Relaxed structures: BAl2N3

Hydrostatic pressure was applied to BAl2N3. The atoms and the lattice relaxed at each pressure.

BAl2N3 (P3m1), at 3 GPa, relaxed in PBEsol (VASP):
{"group": "P3m1", "cell": {"a": 2.926, "c": 7.176}, "sites": [["Al", "1b", "1/3", "2/3", 0.9868], ["Al", "1c", "2/3", "1/3", 0.3443], ["B", "1a", 0, 0, 0.6781], ["N", "1a", 0, 0, 0.8894], ["N", "1b", "1/3", "2/3", 0.2455], ["N", "1c", "2/3", "1/3", 0.6059]]}

BAl2N3 (P3m1), at 6 GPa, relaxed in PBEsol (VASP):
{"group": "P3m1", "cell": {"a": 2.913, "c": 7.153}, "sites": [["Al", "1b", "1/3", "2/3", 0.987], ["Al", "1c", "2/3", "1/3", 0.3445], ["B", "1a", 0, 0, 0.6778], ["N", "1a", 0, 0, 0.8893], ["N", "1b", "1/3", "2/3", 0.2455], ["N", "1c", "2/3", "1/3", 0.6059]]}

BAl2N3 (P3m1), at 9 GPa, relaxed in PBEsol (VASP):
{"group": "P3m1", "cell": {"a": 2.901, "c": 7.13}, "sites": [["Al", "1b", "1/3", "2/3", 0.9872], ["Al", "1c", "2/3", "1/3", 0.3447], ["B", "1a", 0, 0, 0.6775], ["N", "1a", 0, 0, 0.8892], ["N", "1b", "1/3", "2/3", 0.2454], ["N", "1c", "2/3", "1/3", 0.606]]}

BAl2N3 (P3m1), at 12 GPa, relaxed in PBEsol (VASP):
{"group": "P3m1", "cell": {"a": 2.889, "c": 7.108}, "sites": [["Al", "1b", "1/3", "2/3", 0.9873], ["Al", "1c", "2/3", "1/3", 0.3449], ["B", "1a", 0, 0, 0.6772], ["N", "1a", 0, 0, 0.8891], ["N", "1b", "1/3", "2/3", 0.2454], ["N", "1c", "2/3", "1/3", 0.606]]}
